Crystal record: Mn4AlC (I422)

Mn4AlC was modelled from Mn2B (I4/mcm) by replacing 50% of the B by C in an ordered pattern, then replacing B by Al.

How was it computed?
The geometry is from r2SCAN (our DFT code, 500 eV cutoff) under symmetry constraints. Values from the hybrid HSE06 (our DFT code) follow a separate relaxation.

Computing times, on virtual CPUs of a shared AMD EPYC server
Method | k-points | One run
r2SCAN (our DFT code) | 12×12×12 | 84 s on 1 CPU
r2SCAN (our DFT code, second run) | 12×12×12 | 40 s on 1 CPU
MS-B86bl (VASP) | 12×12×12 | not given
HSE06 (our DFT code) | 10×10×10 | 71 s on 6 CPUs
RPA@r2SCAN (VASP) | n/a | not given
One run is the wall time to compute the 6-atom cell from scratch, at fixed geometry with those k-points, plus any analysis of its bands, orbitals and charges, which differs between methods. The RPA's time for a cell covers about twenty starts of its program, on the primitive cell and several k-meshes, which count as one run.

A machine-learned potential finds that this structure, once disturbed, distorts and gains at least 231 meV per atom. The properties listed below are for a state with no moment on Mn. Bulk Mn4AlC was computed without spin, since parallel spins gain little or nothing in it. At its relaxed geometry under PBEsol, an antiparallel start keeps its moments and ends about 10 meV per magnetic atom lower, which may be the k-mesh's error, so whether it is magnetic is left open. The formation energy's elemental references include diamond-cubic C and antiferromagnetic fcc Mn. HSE06 tends to make a metal's bands too wide and its moments too large, so a GGA is often nearer to measurement. The density of states is a broadened average over interpolated bands, and can be 20% or more from the value at the Fermi level itself.

What does the calculation predict?
Method | Formation energy (eV/atom) | Volume per atom (Å³) | Density of states at E_F (states/eV per atom)
r2SCAN | 0.584 | 9.88 | 0.90
HSE06 | n/a | 9.67 | 0.35

It has no band gap in r2SCAN, and the states at the Fermi level are mainly Mn d. It has none in HSE06 either. The machine-learned potential SevenNet-l3i5 disagrees on the formation energy, giving 0.194 eV/atom. PBEsol in our DFT code disagrees on the formation energy, giving 0.252 eV/atom.

What is known of its stability?
At 0 K, r2SCAN finds no imaginary vibration at the zone centre, though the machine-learned potential SevenNet-l3i5 finds it unstable, with imaginary vibration at the zone centre (down to 138i cm⁻¹). In r2SCAN it is unstable against its elements. The RPA's numerical error is about 5 meV per atom in a crystal with a clear gap and 15 in one without, or at times three times that, so it doesn't resolve smaller differences. Its formation energies count from magnetic elements whose own energies can be 0.1 to 0.2 eV per atom off. In RPA@r2SCAN (VASP), at the r2SCAN geometry, this crystal's formation energy from the elements is 0.295 eV/atom.

Where are the atoms?
The crystal is tetragonal (I422). Its primitive cell in JSON:
{"lattice_angstrom": [[-2.6695, 2.6695, 2.0787], [2.6695, -2.6695, 2.0787], [2.6695, 2.6695, -2.0787]], "species": ["C", "Al", "Mn", "Mn", "Mn", "Mn"], "fractional": [[0.25, 0.25, 0.0], [0.75, 0.75, 0.0], [0.6468, 0.1468, 0.7936], [0.3532, 0.8532, 0.2064], [0.1468, 0.3532, 0.5], [0.8532, 0.6468, 0.5]]}